Trigonal CaIrGaSi from first principles

This crystal was built from CaIrGaAl (R3m) by replacing Al by Si.

How was it computed?
We optimised the atoms and lattice with plane-wave r2SCAN in our DFT code, keeping the symmetry. For comparison we relaxed it with PBEsol (our DFT code).

Computing times, on virtual CPUs of a shared Intel Xeon server
Method | k-points | One run
r2SCAN (our DFT code) | 11×11×11 | 2.2 min on 1 CPU
PBEsol (our DFT code) | 11×11×11 | 84 s on 1 CPU
r2SCAN+rVV10 (VASP) | 11×11×11 | not given
HSE06 (our DFT code) | 9×9×9 | 80 s on 6 CPUs
One run is the wall time to compute the 4-atom cell from scratch, at fixed geometry with those k-points, plus any analysis of its bands, orbitals and charges, which differs between methods.

The plasma energy is the unscreened one, from the bands' slopes on the Fermi surface, which was sampled on a fine grid of its own, and not on the k-mesh. It is not the plasmon's energy, which is shifted by transitions between bands. Among metals that have been measured, Drude fits to optical data mostly come within 10% of such values for simple and noble metals. They are up to about 40% lower for transition metals and their compounds, and lower still for strongly correlated ones. The mean over directions is a root mean square. Spin-orbit coupling can matter with Ir: in tests on metals with 5d elements, it lowered the plasma energy by 5% typically and 17% at most. The resistivity is only the part that phonons cause in a perfect, ordered crystal, by the Boltzmann equation with harmonic phonons and no thermal expansion. In tests, half of 74 compounds measured 1.1 to 2 times r2SCAN's value, or 1.2 to 2.1 times PBEsol's, in part from their defects. A quarter measured more, carbides often several times as much, and a few about a third less than was computed. Spin-orbit coupling is left out, and can matter with Ir: in tests with Ta, W, Re, Ir and Pt, leaving it out put the resistivity 4 to 36% low. The mean over directions is the inverse of the mean conductivity, and is near a polycrystal's value.

Where are the atoms?
The crystal is trigonal, R3m (No. 160, hexagonal axes), with a = 4.126 Å, c = 15.998 Å. Its sites are Si 3a (0, 0, 0.4549); Ca 3a (0, 0, 0.0025); Ga 3a (0, 0, 0.2074); Ir 3a (0, 0, 0.8093).

What does the calculation predict?
Method | Formation energy (eV/atom) | Volume per atom (Å³) | Resistivity from phonons at 300 K (mean over directions), in μΩ cm | Drude plasma energy (mean over directions), in eV
r2SCAN | −0.691 | 19.65 | 22.5 | 5.42
PBEsol | −0.637 | 19.25 | 22.2 | 5.34

It has no band gap in r2SCAN. It has none in HSE06 either.

What is known of its stability?
At 0 K, r2SCAN finds no imaginary vibration in a supercell of 256 atoms.